Relaxed structures: Na2B2Se7

In Na2B2Se7, one Na atom in 8 was replaced by K or Sr. All runs used one cell of 44 atoms, in which the atoms and the lattice relaxed.

Na2B2Se7 (P-1), relaxed in r2SCAN:
{"group": "P-1", "cell": {"a": 6.766, "b": 8.218, "c": 11.084, "alpha": 74.83, "beta": 72.24, "gamma": 65.7}, "sites": [["B", "2i", 0.1647, 0.8848, 0.3502], ["B", "2i", 0.3997, 0.6151, 0.1499], ["Na", "2i", 0.1109, 0.1763, 0.04], ["Na", "2i", 0.3271, 0.3238, 0.4601], ["Se", "2i", 0.084, 0.1017, 0.7247], ["Se", "2i", 0.0897, 0.6016, 0.2247], ["Se", "2i", 0.1508, 0.1432, 0.3323], ["Se", "2i", 0.1944, 0.7229, 0.5225], ["Se", "2i", 0.3738, 0.6432, 0.8323], ["Se", "2i", 0.4398, 0.7771, 0.9776], ["Se", "2i", 0.4793, 0.7499, 0.2501]]}

Na2B2Se7 (P-1), relaxed in PBEsol:
{"group": "P-1", "cell": {"a": 6.692, "b": 8.101, "c": 10.93, "alpha": 74.05, "beta": 72.18, "gamma": 65.62}, "sites": [["B", "2i", 0.1623, 0.8887, 0.348], ["B", "2i", 0.3989, 0.6112, 0.1521], ["Na", "2i", 0.1089, 0.181, 0.033], ["Na", "2i", 0.3228, 0.3191, 0.467], ["Se", "2i", 0.0868, 0.5972, 0.228], ["Se", "2i", 0.0878, 0.0974, 0.728], ["Se", "2i", 0.1489, 0.1503, 0.3279], ["Se", "2i", 0.1986, 0.7201, 0.5215], ["Se", "2i", 0.3728, 0.6503, 0.828], ["Se", "2i", 0.4402, 0.78, 0.9786], ["Se", "2i", 0.4808, 0.7499, 0.2501]]}

Na2B2Se7 (P-1), relaxed in r2SCAN+D3(BJ)-ATM:
{"group": "P-1", "cell": {"a": 6.672, "b": 8.145, "c": 10.987, "alpha": 74.52, "beta": 72.34, "gamma": 65.83}, "sites": [["B", "2i", 0.1653, 0.8859, 0.3497], ["B", "2i", 0.4009, 0.614, 0.1504], ["Na", "2i", 0.1118, 0.1788, 0.0346], ["Na", "2i", 0.3251, 0.3213, 0.4654], ["Se", "2i", 0.0868, 0.1, 0.726], ["Se", "2i", 0.0873, 0.5998, 0.2259], ["Se", "2i", 0.1537, 0.1454, 0.3311], ["Se", "2i", 0.195, 0.7209, 0.5233], ["Se", "2i", 0.3698, 0.6454, 0.8311], ["Se", "2i", 0.4391, 0.7792, 0.9769], ["Se", "2i", 0.4832, 0.7499, 0.2501]]}

K substituting for Na in Na2B2Se7 (P-1), 1 in 8, relaxed in r2SCAN:
44
Lattice="7.5381 -3.4306 -0.0139 1.6705 3.4186 10.4443 -7.4937 -10.1956 -0.0091" pbc="T T T"
K -6.039 -8.704 0.239
Se 1.712 -2.178 0.2
Se 1.75 -8.814 0.252
Na 1.401 -5.311 0.399
B -2.617 -11.766 1.553
B -2.61 -4.842 1.584
Se 3.051 -7.478 1.758
Se 2.971 -0.888 1.8
Se 4.949 -3.455 2.349
Se -2.626 -6.737 2.363
Se -1.437 -10.406 2.565
Se -1.404 -3.543 2.637
Se -0.318 -6.786 2.896
Se 7.248 -3.42 2.912
Se 1.659 -10.969 3.462
Se 1.661 -4.207 3.48
B -0.244 -11.704 3.637
B -0.254 -4.897 3.682
Na 3.242 -8.72 4.766
Na 3.218 -1.958 4.81
Se -4.654 -8.975 4.953
Se 2.91 -5.583 4.999
Se 6.312 -1.243 5.437
Se -1.162 -4.63 5.483
Na -1.51 -8.298 5.604
Na -1.507 -1.455 5.63
B 1.984 -5.311 6.791
B 1.938 1.489 6.766
Se 0.078 -6.031 6.992
Se 7.557 -2.621 6.966
Se -5.465 -6.803 7.515
Se 2.008 -3.406 7.539
Se 3.079 0.126 7.813
Se 3.165 -6.607 7.874
Se -3.148 -6.903 7.975
Se 4.321 -3.381 8.045
Se -1.288 -9.497 8.67
Se -1.302 -2.578 8.717
B 4.306 1.431 8.833
B 4.343 -5.246 8.888
Na 0.31 -4.867 9.992
Na 7.781 -1.528 10.023
Se -0.083 -8.077 10.175
Se -0.017 -1.219 10.225

K substituting for Na in Na2B2Se7 (P-1), 1 in 8, relaxed in PBEsol:
44
Lattice="7.4199 -3.3988 0.0447 1.715 3.3644 10.2908 -7.3749 -10.0981 -0.0389" pbc="T T T"
K -5.91 -8.64 0.195
Se 1.657 -2.177 0.195
Se 1.703 -8.764 0.265
Na 1.406 -5.28 0.369
B -2.58 -4.815 1.574
B 4.783 -1.57 1.6
Se 2.968 -7.429 1.814
Se 2.883 -0.894 1.839
Se -2.589 -6.707 2.34
Se 4.858 -3.446 2.383
Se -1.407 -10.3 2.549
Se -1.368 -3.505 2.6
Se -0.262 -6.742 2.821
Se 7.177 -3.415 2.89
Se 1.695 -10.875 3.409
Se 1.702 -4.168 3.41
B -0.199 -11.61 3.583
B -0.202 -4.866 3.613
Na 3.205 -8.656 4.792
Na 3.184 -1.961 4.822
Se -4.523 -8.913 4.871
Se 2.926 -5.544 4.961
Se -1.133 -4.59 5.391
Se 6.223 -1.234 5.393
Na -1.422 -8.221 5.461
Na -1.428 -1.449 5.494
B 1.981 -5.263 6.732
B 1.93 1.465 6.691
Se 0.085 -5.987 6.932
Se 7.441 -2.613 6.952
Se -5.353 -6.739 7.403
Se 1.997 -3.371 7.485
Se 3.09 0.101 7.712
Se -3.016 -6.835 7.808
Se 3.177 -6.568 7.778
Se 4.327 -3.34 7.945
Se -1.155 -9.41 8.5
Se -1.175 -2.56 8.542
B 4.326 1.415 8.703
B 4.359 -5.204 8.773
Na 0.355 -4.825 9.908
Na 7.708 -1.511 9.969
Se 0.009 -7.994 10.056
Se 0.08 -1.206 10.088

Sr substituting for Na in Na2B2Se7 (P-1), 1 in 8, relaxed in r2SCAN:
44
Lattice="7.5276 -3.3302 -0.019 1.7387 3.4945 10.5521 -7.5831 -10.1196 -0.1412" pbc="T T T"
Se 1.724 -8.806 0.124
Sr -6.29 -8.824 0.242
Se 1.389 -2.071 0.198
Na 1.371 -5.067 0.476
B -2.67 -11.477 1.499
B -2.618 -4.845 1.484
Se 3.006 -7.43 1.629
Se 3.109 -0.58 1.973
Se -1.288 -10.183 2.344
Se -2.591 -6.721 2.297
Se -1.465 -3.501 2.542
Se 4.945 -3.232 2.456
Se -0.289 -6.695 2.861
Se 7.266 -3.296 2.948
Se -5.851 -7.476 3.287
B -0.216 -11.486 3.51
Se 1.635 -4.077 3.476
B -0.282 -4.799 3.625
Na 3.186 -8.59 4.633
Na 3.239 -1.755 4.77
Se -4.579 -8.82 4.94
Se 2.861 -5.488 4.984
Se -1.216 -4.546 5.421
Se 6.421 -1.04 5.426
Na -1.536 -8.122 5.674
Na -1.528 -1.417 5.672
B 1.958 -5.197 6.791
B 2.003 1.591 6.81
Se 0.038 -5.878 6.999
Se 0.092 0.878 6.963
Se -5.561 -6.613 7.425
Se 2.02 -3.291 7.53
Se 3.16 0.257 7.842
Se 3.151 -6.499 7.884
Se 4.339 -3.287 8.005
Se -3.28 -6.672 8.066
Se -1.269 -2.563 8.723
B 4.364 -5.139 8.859
Se 6.116 0.817 8.912
B 4.196 1.562 9.054
Na 7.724 -1.496 9.951
Na 0.416 -4.656 10.102
Se -0.142 -7.861 10.162
Se 0.026 -1.171 10.214

Sr substituting for Na in Na2B2Se7 (P-1), 1 in 8, relaxed in PBEsol:
44
Lattice="7.4076 -3.321 0.0677 1.7796 3.3665 10.3371 -7.4194 -9.9914 -0.1144" pbc="T T T"
Se 1.697 -8.734 0.199
Sr -6.11 -8.628 0.243
Se 1.455 -2.119 0.244
Na 1.407 -5.141 0.359
B -2.635 -11.398 1.542
B -2.559 -4.794 1.492
Se 2.956 -7.374 1.746
Se 2.941 -0.682 1.947
Se -2.542 -6.672 2.282
Se -1.33 -10.081 2.444
Se 4.842 -3.295 2.419
Se -1.392 -3.464 2.548
Se -0.214 -6.669 2.773
Se 7.176 -3.308 2.888
Se 1.699 -10.688 3.262
Se 1.707 -4.074 3.415
B -0.172 -11.396 3.52
B -0.198 -4.796 3.569
Na -4.214 -5.26 4.679
Na 3.211 -1.811 4.827
Se -4.408 -8.77 4.899
Se 2.909 -5.483 4.956
Se -1.154 -4.544 5.339
Se 6.302 -1.119 5.405
Na -1.418 -8.072 5.47
Na -1.428 -1.445 5.497
B 1.976 -5.201 6.738
B 1.999 1.514 6.727
Se 0.075 -5.898 6.941
Se 7.505 -2.523 6.954
Se -5.403 -6.584 7.402
Se 2.025 -3.312 7.496
Se 3.189 -6.517 7.783
Se 3.149 0.174 7.762
Se -3.086 -6.633 7.942
Se 4.364 -3.294 7.927
Se -1.123 -2.589 8.509
Se -1.244 -9.25 8.568
B 4.405 -5.156 8.745
B 4.278 1.473 8.875
Se 0.008 -7.807 10.049
Na 0.457 -4.675 9.975
Na 7.632 -1.519 9.989
Se 0.155 -1.195 10.042

Sr substituting for Na in Na2B2Se7 (P-1), 1 in 8, relaxed in r2SCAN+D3(BJ)-ATM:
44
Lattice="7.4695 -3.2931 0.0177 1.767 3.4343 10.4424 -7.515 -9.9835 -0.1587" pbc="T T T"
Sr -6.216 -8.681 0.204
Se 1.702 -8.676 0.154
Se 1.378 -2.069 0.212
Na 1.391 -5.048 0.366
B -2.646 -11.338 1.487
B -2.587 -4.774 1.466
Se 2.991 -7.307 1.651
Se 3.065 -0.583 1.976
Se -1.281 -10.038 2.34
Se -2.566 -6.649 2.275
Se 4.914 -3.234 2.446
Se -1.435 -3.433 2.522
Se -0.257 -6.629 2.812
Se 7.235 -3.281 2.942
Se -5.784 -7.344 3.238
Se 1.665 -4.015 3.424
B -0.196 -11.338 3.491
B -0.244 -4.738 3.58
Na -4.274 -5.192 4.65
Na 3.223 -1.755 4.783
Se -4.514 -8.707 4.874
Se 2.886 -5.421 4.937
Se -1.184 -4.495 5.37
Se 6.365 -1.046 5.417
Na -1.486 -8.014 5.534
Na -1.479 -1.399 5.567
B 1.971 -5.143 6.735
B 2 1.557 6.758
Se 0.062 -5.839 6.94
Se 0.096 0.843 6.921
Se -5.485 -6.516 7.362
Se 2.022 -3.241 7.476
Se 3.168 -6.443 7.819
Se 3.166 0.212 7.763
Se 4.345 -3.225 7.942
Se -3.192 -6.589 7.957
Se -1.211 -2.555 8.613
B 4.377 -5.08 8.788
Se 6.127 0.765 8.816
B 4.215 1.512 8.962
Na 0.435 -4.611 10.036
Na 7.677 -1.468 10.004
Se -0.08 -7.769 10.051
Se 0.093 -1.165 10.095

Sr substituting for Na in Na2B2Se7 (P-1), 1 in 8, relaxed in HSE06:
44
Lattice="7.5215 -3.3485 -0.0553 1.6902 3.5222 10.5952 -7.593 -10.2133 -0.1008" pbc="T T T"
Se 1.728 -8.9 0.117
Se 1.389 -2.052 0.175
Sr -6.316 -8.935 0.293
Na 1.333 -5.033 0.577
B -2.684 -11.562 1.526
B -2.632 -4.891 1.506
Se 2.982 -7.514 1.605
Se -4.487 -10.787 1.873
Se -2.597 -6.76 2.312
Se -1.298 -10.28 2.361
Se 4.931 -3.212 2.445
Se -1.486 -3.554 2.566
Se -0.32 -6.729 2.904
Se 7.234 -3.289 2.932
Se -5.87 -7.576 3.352
B -0.249 -11.583 3.53
Se 1.594 -4.119 3.533
B -0.32 -4.84 3.665
Na 3.151 -8.641 4.59
Na 3.219 -1.738 4.741
Se -4.616 -8.892 4.975
Se 2.812 -5.536 5.01
Se 6.41 -1.043 5.404
Se -1.243 -4.59 5.46
Na -1.571 -8.228 5.788
Na -1.578 -1.466 5.765
B 1.924 -5.248 6.819
B 1.984 1.607 6.805
Se 0.08 0.887 6.946
Se 0.002 -5.916 7.018
Se -5.602 -6.696 7.455
Se 1.991 -3.35 7.555
Se 3.137 0.284 7.842
Se 3.104 -6.547 7.913
Se 4.29 -3.355 8.041
Se -3.348 -6.745 8.134
Se -1.312 -2.581 8.804
B 4.309 -5.198 8.896
Se 6.06 0.854 8.951
B 4.14 1.589 9.072
Na 7.706 -1.535 9.841
Na 0.386 -4.717 10.113
Se -0.223 -7.925 10.23
Se -0.05 -1.181 10.28
